Relaxed structures: HgZnS2

In HgZnS2, a fraction x of the S atoms was replaced by Se. Every composition used one cell of 8 atoms with 4 of these sites, and the atoms and the lattice relaxed.

HgZnS2 (I-42d), relaxed in HSE06:
{"group": "I-42d", "cell": {"a": 5.688, "c": 11.23}, "sites": [["Hg", "4a", 0, 0, 0], ["S", "8d", 0.2194, 0.75, 0.625], ["Zn", "4b", 0, 0, 0.5]]}

HgZnS2 (I-42d), relaxed in r2SCAN+D3(BJ)-ATM:
{"group": "I-42d", "cell": {"a": 5.663, "c": 11.095}, "sites": [["Hg", "4a", 0, 0, 0], ["S", "8d", 0.2156, 0.75, 0.625], ["Zn", "4b", 0, 0, 0.5]]}

HgZnS2 (I-42d), relaxed in r2SCAN50:
{"group": "I-42d", "cell": {"a": 5.641, "c": 11.148}, "sites": [["Hg", "4a", 0, 0, 0], ["S", "8d", 0.2208, 0.75, 0.625], ["Zn", "4b", 0, 0, 0.5]]}

Hg2Zn2SeS3 (C2), relaxed in PBEsol:
{"group": "C2", "cell": {"a": 12.552, "b": 5.695, "c": 5.703, "beta": 116.59}, "sites": [["Hg", "4c", 0.1263, 0.1339, 0.3721], ["S", "2a", 0, 0.4074, 0], ["S", "4c", 0.2497, 0.8751, 0.2185], ["Se", "2b", 0, 0.8396, 0.5], ["Zn", "4c", 0.1299, 0.6175, 0.8902]]}

Hg2Zn2SeS3 (C2), relaxed in r2SCAN:
{"group": "C2", "cell": {"a": 12.616, "b": 5.744, "c": 5.755, "beta": 116.65}, "sites": [["Hg", "4c", 0.126, 0.1338, 0.3722], ["S", "2a", 0, 0.4086, 0], ["S", "4c", 0.2497, 0.8749, 0.217], ["Se", "2b", 0, 0.8387, 0.5], ["Zn", "4c", 0.1299, 0.6177, 0.89]]}

Hg2Zn2SeS3 (C2), relaxed in r2SCAN+D3(BJ)-ATM:
{"group": "C2", "cell": {"a": 12.563, "b": 5.723, "c": 5.734, "beta": 116.67}, "sites": [["Hg", "4c", 0.1261, 0.1339, 0.3723], ["S", "2a", 0, 0.4086, 0], ["S", "4c", 0.2497, 0.8749, 0.2169], ["Se", "2b", 0, 0.8384, 0.5], ["Zn", "4c", 0.1299, 0.6177, 0.8899]]}

HgZnSeS (Cc), relaxed in HSE06:
{"group": "Cc", "cell": {"a": 8.231, "b": 8.229, "c": 7.04, "beta": 125.28}, "sites": [["Hg", "4a", 0.367, 0.3706, 0.5001], ["S", "4a", 0.4856, 0.1108, 0.7497], ["Se", "4a", 0.0152, 0.1402, 0.7504], ["Zn", "4a", 0.3822, 0.1152, 0.9998]]}

HgZnSeS (Cc), relaxed in r2SCAN+D3(BJ)-ATM:
{"group": "Cc", "cell": {"a": 8.193, "b": 8.19, "c": 6.969, "beta": 125.4}, "sites": [["Hg", "4a", 0.3664, 0.3708, 0.5001], ["S", "4a", 0.4838, 0.109, 0.7494], ["Se", "4a", 0.0175, 0.1421, 0.7507], ["Zn", "4a", 0.3823, 0.115, 0.9997]]}

HgZnSeS (Cc), relaxed in r2SCAN50:
{"group": "Cc", "cell": {"a": 8.153, "b": 8.152, "c": 6.98, "beta": 125.25}, "sites": [["Hg", "4a", 0.3671, 0.3704, 0.5001], ["S", "4a", 0.4864, 0.1114, 0.7497], ["Se", "4a", 0.0146, 0.1394, 0.7503], ["Zn", "4a", 0.3819, 0.1157, 0.9998]]}

Hg2Zn2Se3S (C2), relaxed in PBEsol:
{"group": "C2", "cell": {"a": 12.868, "b": 5.833, "c": 5.827, "beta": 116.6}, "sites": [["Hg", "4c", 0.1237, 0.8664, 0.869], ["S", "2b", 0, 0.5963, 0.5], ["Se", "2a", 0, 0.1558, 0], ["Se", "4c", 0.2497, 0.1248, 0.7172], ["Zn", "4c", 0.1201, 0.3828, 0.3804]]}

Hg2Zn2Se3S (C2), relaxed in r2SCAN:
{"group": "C2", "cell": {"a": 12.931, "b": 5.883, "c": 5.875, "beta": 116.65}, "sites": [["Hg", "4c", 0.124, 0.8666, 0.8694], ["S", "2b", 0, 0.5946, 0.5], ["Se", "2a", 0, 0.157, 0], ["Se", "4c", 0.2497, 0.1251, 0.7162], ["Zn", "4c", 0.1201, 0.3825, 0.38]]}

Hg2Zn2Se3S (C2), relaxed in r2SCAN+D3(BJ)-ATM:
{"group": "C2", "cell": {"a": 12.875, "b": 5.861, "c": 5.852, "beta": 116.66}, "sites": [["Hg", "4c", 0.1239, 0.8665, 0.8694], ["S", "2b", 0, 0.5947, 0.5], ["Se", "2a", 0, 0.1572, 0], ["Se", "4c", 0.2497, 0.1251, 0.716], ["Zn", "4c", 0.1202, 0.3825, 0.3801]]}

HgZnSe2 (I-42d), relaxed in r2SCAN+D3(BJ)-ATM:
{"group": "I-42d", "cell": {"a": 5.92, "c": 11.652}, "sites": [["Hg", "4a", 0, 0, 0], ["Se", "8d", 0.2185, 0.75, 0.625], ["Zn", "4b", 0, 0, 0.5]]}

HgZnSe2 (I-42d), relaxed in r2SCAN50:
{"group": "I-42d", "cell": {"a": 5.888, "c": 11.675}, "sites": [["Hg", "4a", 0, 0, 0], ["Se", "8d", 0.2235, 0.75, 0.625], ["Zn", "4b", 0, 0, 0.5]]}
